Relaxed structures: Sr2HfZrO6

In Sr2HfZrO6, every Zr atom was replaced by Sn or Pb. Each began in the structure of Sr2HfZrO6, and the atoms and the lattice relaxed within its symmetry.

Sr2HfPbO6 (Pmm2), unstable to distortion according to a learned potential, relaxed in PBEsol (VASP):
{"group": "Pmm2", "cell": {"a": 4.139, "b": 8.308, "c": 4.214}, "sites": [["Hf", "1a", 0, 0, 0.91], ["O", "1a", 0, 0, 0.429], ["O", "1b", 0, 0.5, 0.4312], ["O", "1c", 0.5, 0, 0.9486], ["O", "1d", 0.5, 0.5, 0.9993], ["O", "2g", 0, 0.2427, 0.9535], ["Pb", "1b", 0, 0.5, 0.9206], ["Sr", "2h", 0.5, 0.2441, 0.3672]]}
